Relaxed structures: Sn4PtS8Se2

In Sn4PtS8Se2, one Se atom in 4 (site 2 of 2) was replaced by P, Br or Sb. All runs used one cell of 30 atoms, in which the atoms and the lattice relaxed.

P substituting for Se (site 2 of 2) in Sn4PtS8Se2 (Cm), 1 in 4, spin-polarized, relaxed in r2SCAN+D3(BJ):
30
Lattice="-0.0014 7.3706 0.0112 2.1609 -0.0128 -8.352 -11.1042 -1.8397 0.3598" pbc="T T T"
S -7.219 -0.027 -7.555
S -7.193 3.66 -7.543
S -2.27 0.022 -7.182
S -2.265 3.673 -7.173
Sn -0.53 5.542 -6.701
Sn -0.49 1.846 -6.639
S 1.218 0.007 -6.054
S 1.221 3.694 -6.073
S -4.851 1.839 -5.406
S -4.847 5.525 -5.433
Sn -3.164 -0.006 -4.788
Sn -3.165 3.685 -4.783
Se -1.333 1.841 -4.101
Se -1.337 5.525 -4.093
S -7.526 0.007 -3.605
S -7.53 3.674 -3.602
Sn -5.823 1.841 -3.052
Sn -5.84 5.521 -3.078
S -4.148 -0.035 -2.401
S -4.152 3.705 -2.397
S -9.854 1.833 -2.005
S -9.857 5.53 -1.992
Pt -8.427 -0.006 -1.396
Pt -8.43 3.679 -1.387
S -6.989 1.837 -0.781
Se -1.805 1.84 -0.81
S -6.988 5.521 -0.79
P -1.67 5.522 -0.715
Sn 0.007 7.353 -0.083
Sn -11.076 1.821 0.26

P substituting for Se (site 2 of 2) in Sn4PtS8Se2 (Cm), 1 in 4, spin-polarized, relaxed in rVV10:
30
Lattice="-0.0006 7.5295 -0.0023 2.3754 0.0024 -8.2795 -11.2745 -1.8817 0.6013" pbc="T T T"
S -7.147 0.004 -7.251
S -7.067 3.77 -7.22
S -2.188 0.02 -7.082
S -2.191 3.746 -7.084
Sn -0.38 5.646 -6.651
Sn -0.349 1.883 -6.542
S 1.404 0.001 -5.949
S 1.4 3.765 -5.949
S -4.825 1.882 -5.275
S -4.825 5.652 -5.311
Sn -3.112 3.773 -4.651
Sn -3.108 -0.004 -4.646
Se -1.213 1.885 -3.951
Se -1.217 5.648 -3.951
S -7.592 0.011 -3.433
S -7.59 3.755 -3.435
Sn -5.845 1.884 -2.874
Sn -5.867 5.648 -2.912
S -4.139 -0.031 -2.208
S -4.139 3.8 -2.211
S -9.967 1.882 -1.806
S -9.964 5.649 -1.81
Pt -8.523 0.002 -1.187
Pt -8.512 3.766 -1.184
Se -1.842 1.883 -0.831
P -1.735 5.649 -0.807
S -7.058 1.881 -0.558
S -7.053 5.652 -0.578
Sn 0.025 3.804 -0.091
Sn 0.027 7.494 -0.094

Br substituting for Se (site 2 of 2) in Sn4PtS8Se2 (Cm), 1 in 4, relaxed in r2SCAN+D3(BJ):
30
Lattice="0.0024 7.3881 -0.0007 2.0411 0.0016 -8.7602 -10.9147 -1.8506 0.2879" pbc="T T T"
Sn -8.74 -1.77 -8.455
Sn -8.738 1.771 -8.455
S -6.999 0 -7.996
S -7.117 3.694 -8.046
S -2.28 0.015 -7.546
S -2.278 3.681 -7.546
Sn -0.574 1.848 -6.986
Sn -0.589 5.542 -6.846
S 1.205 0.009 -6.433
S 1.207 3.688 -6.433
S -4.883 1.848 -5.735
S -4.883 5.535 -5.722
Sn -3.189 0.007 -5.114
Sn -3.183 3.683 -5.11
Se -1.342 1.842 -4.419
Se -1.388 5.543 -4.331
S -7.53 -0.007 -3.781
S -7.527 3.697 -3.779
Sn -5.795 1.846 -3.34
Sn -5.782 5.536 -3.334
S -4.122 0.005 -2.702
S -4.117 3.683 -2.699
S -9.765 1.847 -2.047
S -9.766 5.537 -2.047
Pt -8.293 -0.003 -1.525
Pt -8.31 3.693 -1.522
S -6.84 1.847 -0.997
S -6.836 5.536 -0.997
Br -1.775 5.542 -0.854
Se -1.714 1.85 -0.772

Br substituting for Se (site 2 of 2) in Sn4PtS8Se2 (Cm), 1 in 4, relaxed in rVV10:
30
Lattice="0.0021 7.5496 0.0005 2.2312 0.0001 -8.6886 -11.0992 -1.8905 0.479" pbc="T T T"
Sn -8.721 -1.808 -8.186
Sn -8.719 1.805 -8.186
S -7.067 3.775 -7.771
S -6.948 -0.004 -7.72
S -2.212 -0.007 -7.482
S -2.213 3.782 -7.479
Sn -0.472 1.888 -6.909
Sn -0.479 5.662 -6.759
S 1.356 -0.011 -6.324
S 1.355 3.785 -6.322
S -4.882 1.894 -5.636
S -4.883 5.652 -5.615
Sn -3.155 0.007 -4.996
Sn -3.148 3.765 -4.989
Se -1.25 1.885 -4.277
Se -1.288 5.661 -4.198
S -7.608 -0.009 -3.642
S -7.603 3.778 -3.636
Sn -5.837 1.888 -3.195
Sn -5.82 5.656 -3.18
S -4.137 0.012 -2.535
S -4.129 3.757 -2.531
S -9.888 1.889 -1.899
S -9.889 5.657 -1.896
Pt -8.397 -0.003 -1.353
Pt -8.414 3.773 -1.347
Br -1.825 5.664 -0.863
S -6.921 1.886 -0.806
Se -1.745 1.887 -0.812
S -6.92 5.657 -0.8

Sb substituting for Se (site 2 of 2) in Sn4PtS8Se2 (Cm), 1 in 4, relaxed in r2SCAN+D3(BJ):
30
Lattice="0.0029 7.3222 0.0059 2.0839 -0.0053 -8.528 -11.2441 -1.8339 0.2329" pbc="T T T"
S -7.37 -0.013 -7.822
S -7.296 3.653 -7.788
S -2.397 0.055 -7.341
S -2.394 3.604 -7.341
Sn -0.642 5.491 -6.88
Sn -0.579 1.828 -6.803
S 1.148 0.008 -6.201
S 1.148 3.648 -6.2
S -5 1.824 -5.584
S -4.964 5.49 -5.59
Sn -3.284 0.012 -4.966
Sn -3.285 3.64 -4.969
Se -1.442 1.827 -4.251
Se -1.423 5.485 -4.31
S -7.675 -0.009 -3.739
S -7.681 3.662 -3.736
Sn -5.974 1.827 -3.232
Sn -5.954 5.485 -3.23
S -4.274 -0.005 -2.566
S -4.274 3.652 -2.57
S -9.966 1.819 -2.088
S -9.966 5.497 -2.085
Pt -8.523 -0.006 -1.51
Pt -8.526 3.658 -1.5
Sb -1.918 5.489 -1.078
S -7.068 1.828 -0.922
S -7.061 5.483 -0.922
Se -1.773 1.835 -0.809
Sn -11.133 1.847 0.229
Sn -11.139 5.465 0.229

Sb substituting for Se (site 2 of 2) in Sn4PtS8Se2 (Cm), 1 in 4, relaxed in rVV10:
30
Lattice="0.0044 7.5118 0.0086 2.313 -0.0083 -8.4762 -11.3565 -1.8838 0.5055" pbc="T T T"
Sn -8.915 1.879 -7.965
S -7.206 -0.021 -7.502
S -7.128 3.743 -7.469
S -2.306 0.065 -7.25
S -2.301 3.686 -7.25
Sn -0.503 5.633 -6.815
Sn -0.415 1.874 -6.716
S 1.348 0.005 -6.111
S 1.348 3.742 -6.107
S -4.942 1.866 -5.432
S -4.904 5.632 -5.443
Sn -3.19 0.011 -4.827
Sn -3.194 3.729 -4.833
Se -1.26 5.621 -4.166
Se -1.288 1.873 -4.101
S -7.694 -0.012 -3.544
S -7.7 3.753 -3.541
Sn -5.964 1.872 -3.031
Sn -5.94 5.623 -3.037
S -4.212 -0.025 -2.353
S -4.217 3.756 -2.36
S -10.022 1.864 -1.868
S -10.023 5.637 -1.865
Pt -8.564 -0.009 -1.28
Pt -8.565 3.75 -1.267
Sb -1.964 5.63 -1.12
Se -1.808 1.887 -0.823
S -7.093 1.87 -0.671
S -7.08 5.624 -0.678
Sn -11.241 5.608 0.504
